Relaxed structures: GaAlN2

Biaxial strain was applied to GaAlN2 in the (100) plane. Positive strain is tensile. Indices refer to the conventional cell of the ordered crystal (Pm). On the cubic axes of the simpler crystal in which Al and Ga aren't told apart, (100) is of the type {211}. The atoms and the rest of the lattice relaxed, so that the only stress is the imposed one.

GaAlN2 (Pm), -1.5% biaxial strain in the (100) plane, relaxed in PBEsol (VASP):
{"group": "Pm", "cell": {"a": 5.103, "b": 2.881, "c": 7.061, "beta": 90.51}, "sites": [["Al", "1a", 0.6672, 0, 0.6698], ["Al", "1a", 0.9992, 0, 0.9978], ["Al", "1b", 0.5, 0.5, 0.9994], ["Ga", "1a", 0.3333, 0, 0.3328], ["Ga", "1b", 0.1675, 0.5, 0.6697], ["Ga", "1b", 0.8325, 0.5, 0.3306], ["N", "1a", 0.3386, 0, 0.8388], ["N", "1a", 0.6665, 0, 0.1583], ["N", "1a", 0.9949, 0, 0.5028], ["N", "1b", 0.1667, 0.5, 0.158], ["N", "1b", 0.5052, 0.5, 0.5058], ["N", "1b", 0.8284, 0.5, 0.8362]]}

GaAlN2 (Pm), -0.75% biaxial strain in the (100) plane, relaxed in PBEsol (VASP):
{"group": "Pm", "cell": {"a": 5.084, "b": 2.903, "c": 7.115, "beta": 90.27}, "sites": [["Al", "1a", 0.6668, 0, 0.6698], ["Al", "1a", 0.9995, 0, 0.9978], ["Al", "1b", 0.5, 0.5, 0.9994], ["Ga", "1a", 0.3335, 0, 0.3328], ["Ga", "1b", 0.1671, 0.5, 0.6697], ["Ga", "1b", 0.8329, 0.5, 0.3306], ["N", "1a", 0.3384, 0, 0.8389], ["N", "1a", 0.6666, 0, 0.1583], ["N", "1a", 0.995, 0, 0.5027], ["N", "1b", 0.1667, 0.5, 0.158], ["N", "1b", 0.505, 0.5, 0.5059], ["N", "1b", 0.8284, 0.5, 0.8362]]}

GaAlN2 (Pm), +0.75% biaxial strain in the (100) plane, relaxed in PBEsol (VASP):
{"group": "Pm", "cell": {"a": 5.05, "b": 2.947, "c": 7.222, "beta": 90.3}, "sites": [["Al", "1a", 0.0002, 0, 0.0022], ["Al", "1a", 0.6661, 0, 0.3301], ["Al", "1b", 0.5001, 0.5, 0.0007], ["Ga", "1a", 0.3338, 0, 0.6671], ["Ga", "1b", 0.1663, 0.5, 0.3304], ["Ga", "1b", 0.8335, 0.5, 0.6694], ["N", "1a", 0.3382, 0, 0.1609], ["N", "1a", 0.6664, 0, 0.8417], ["N", "1a", 0.9952, 0, 0.4976], ["N", "1b", 0.1665, 0.5, 0.8421], ["N", "1b", 0.505, 0.5, 0.4937], ["N", "1b", 0.8286, 0.5, 0.164]]}

GaAlN2 (Pm), +1.5% biaxial strain in the (100) plane, relaxed in PBEsol (VASP):
{"group": "Pm", "cell": {"a": 5.033, "b": 2.969, "c": 7.276, "beta": 90.62}, "sites": [["Al", "1a", 0.0005, 0, 0.0021], ["Al", "1a", 0.6657, 0, 0.3301], ["Al", "1b", 0.5001, 0.5, 0.0007], ["Ga", "1a", 0.3339, 0, 0.6671], ["Ga", "1b", 0.166, 0.5, 0.3304], ["Ga", "1b", 0.8339, 0.5, 0.6694], ["N", "1a", 0.3382, 0, 0.1607], ["N", "1a", 0.6661, 0, 0.8418], ["N", "1a", 0.9955, 0, 0.4978], ["N", "1b", 0.1662, 0.5, 0.8422], ["N", "1b", 0.5051, 0.5, 0.4935], ["N", "1b", 0.8288, 0.5, 0.1641]]}

GaAlN2 (Pm), +1.5% biaxial strain in the (100) plane, other dimensions held, relaxed in PBEsol (VASP):
{"group": "Pm", "cell": {"a": 5.067, "b": 2.969, "c": 7.276, "beta": 90.01}, "sites": [["Al", "1a", 0.0004, 0, 0.9979], ["Al", "1a", 0.6658, 0, 0.6699], ["Al", "1b", 0.5002, 0.5, 0.9993], ["Ga", "1a", 0.3338, 0, 0.3329], ["Ga", "1b", 0.1661, 0.5, 0.6696], ["Ga", "1b", 0.8336, 0.5, 0.3306], ["N", "1a", 0.338, 0, 0.8391], ["N", "1a", 0.667, 0, 0.1583], ["N", "1a", 0.9948, 0, 0.5024], ["N", "1b", 0.1671, 0.5, 0.1579], ["N", "1b", 0.5045, 0.5, 0.5063], ["N", "1b", 0.8285, 0.5, 0.836]]}
